Crystal record: FeCd15Al4 (R3)

The starting structure is that of Ag3Al (R3), with the Al on one of its sites replaced by Fe, and Ag replaced by Cd.

VASP relaxed the atoms and the lattice in PBE, with PBE PAW potentials (Al, Fe_pv, Cd), a 520 eV cutoff, Gaussian smearing of 0.1 eV and 4×4×4 k-points along the computed cell's own vectors. The spins are collinear and spin–orbit coupling is left out, so no moment has an orbital part. An atom's moment is the part within a sphere round it, so the atoms' moments needn't add up to the cell's. In a test, such moments on V to Ni lay typically 0.2 to 0.4 μB from measured ordered moments.

Computing times, on virtual CPUs of a shared server
Method | k-points | Work | Runs | Total CPU time
PBE (VASP) | 4×4×4 | 1 cell of 20 atoms, relaxed | 4 | 2.1 h
A total includes any relaxation, mostly from another method's geometry, and further runs for band edges, spin states, other properties or references, whose cells and meshes can differ.

The PBE formation energy is against the pure elements, each relaxed by the same method, and has no fitted corrections. In a test on known compounds, such values lay typically 0.05 eV per atom from measured enthalpies, and over 0.18 in one case of ten.

The crystal is trigonal (R3). Its 20-atom cell in extended XYZ format, in Å:
20
Lattice="5.4895 3.1694 4.0706 -5.4895 3.1694 4.0706 0 -6.3388 4.0706" pbc="T T T"
Al 0 0 8.306
Al 0.7 -3.897 5.336
Al 3.025 2.555 5.336
Al -3.725 1.343 5.336
Fe 0 0 0.865
Cd -1.335 1.215 3.201
Cd -0.385 -1.763 3.201
Cd 1.719 0.548 3.201
Cd -0.875 3.498 8.461
Cd 1.088 4.886 6.59
Cd -0.708 1.766 6.04
Cd -1.175 -1.496 6.04
Cd -2.592 -2.506 8.461
Cd -4.776 -1.501 6.59
Cd 3.688 -3.386 6.59
Cd 1.883 -0.27 6.04
Cd 3.466 -0.991 8.461
Cd 2.076 2.016 8.02
Cd -2.784 0.79 8.02
Cd 0.708 -2.806 8.02

Spin moments in μB, in the same order of atoms:
PBE: 0.00 −0.01 −0.01 −0.01 1.82 −0.02 −0.02 −0.02 −0.01 −0.01 −0.01 −0.01 −0.01 −0.01 −0.01 −0.01 −0.01 0.00 0.00 0.00

Property | Method and value
Net spin moment of the 20-atom cell | PBE gives 1.42 μB
Formation energy | PBE gives 0.108 eV/atom
Volume | PBE gives 21.25 Å³ per atom

In PBE the state given has parallel spins, and no gap or one of under 0.1 eV. Its spins started with sizes of 3 μB on Fe. The crystal was relaxed from a start with parallel spins. No other order was tried, so the true one is left open. The relaxation kept the symmetry of the atoms and their starting spins. Any distortions of under 0.02 Å were then averaged out.

As the formation energy is positive, the crystal is unstable against its elements in this method.